Relaxed structures: Cu3In2AlO6

Biaxial strain was applied to Cu3In2AlO6 in the (001) plane. Positive strain is tensile. Indices refer to the conventional cell of the ordered crystal (C2/m). The atoms and the rest of the lattice relaxed, so that the only stress is the imposed one.

Cu3In2AlO6 (C2/m), +1% biaxial strain in the (001) plane, relaxed in PBEsol:
{"group": "C2/m", "cell": {"a": 11.667, "b": 3.168, "c": 9.281, "beta": 118.83}, "sites": [["Al", "2c", 0, 0, 0.5], ["Cu", "2a", 0, 0, 0], ["Cu", "4i", 0.1802, 0.5, 0.3629], ["In", "4i", 0.1614, 0.5, 0.8233], ["O", "4i", 0.0328, 0.5, 0.39], ["O", "4i", 0.141, 0, 0.9677], ["O", "4i", 0.176, 0, 0.6736]]}

Cu3In2AlO6 (C2/m), +2% biaxial strain in the (001) plane, relaxed in PBEsol:
{"group": "C2/m", "cell": {"a": 11.784, "b": 3.199, "c": 9.183, "beta": 118.75}, "sites": [["Al", "2c", 0, 0, 0.5], ["Cu", "2a", 0, 0, 0], ["Cu", "4i", 0.1804, 0.5, 0.3629], ["In", "4i", 0.161, 0.5, 0.8235], ["O", "4i", 0.0326, 0.5, 0.3883], ["O", "4i", 0.1415, 0, 0.9696], ["O", "4i", 0.1752, 0, 0.6725]]}

Cu3In2AlO6 (C2/m), +3% biaxial strain in the (001) plane, relaxed in PBEsol:
{"group": "C2/m", "cell": {"a": 11.9, "b": 3.231, "c": 9.094, "beta": 118.74}, "sites": [["Al", "2c", 0, 0, 0.5], ["Cu", "2a", 0, 0, 0], ["Cu", "4i", 0.1807, 0.5, 0.3629], ["In", "4i", 0.1607, 0.5, 0.8238], ["O", "4i", 0.0323, 0.5, 0.3868], ["O", "4i", 0.1419, 0, 0.9713], ["O", "4i", 0.1745, 0, 0.6715]]}

Cu3In2AlO6 (C2/m), +3% biaxial strain in the (001) plane, other dimensions held, relaxed in PBEsol:
{"group": "C2/m", "cell": {"a": 11.898, "b": 3.231, "c": 9.453, "beta": 119.73}, "sites": [["Al", "2c", 0, 0, 0.5], ["Cu", "2a", 0, 0, 0], ["Cu", "4i", 0.1815, 0.5, 0.3647], ["In", "4i", 0.1609, 0.5, 0.8234], ["O", "4i", 0.0337, 0.5, 0.3909], ["O", "4i", 0.1399, 0, 0.9662], ["O", "4i", 0.176, 0, 0.675]]}
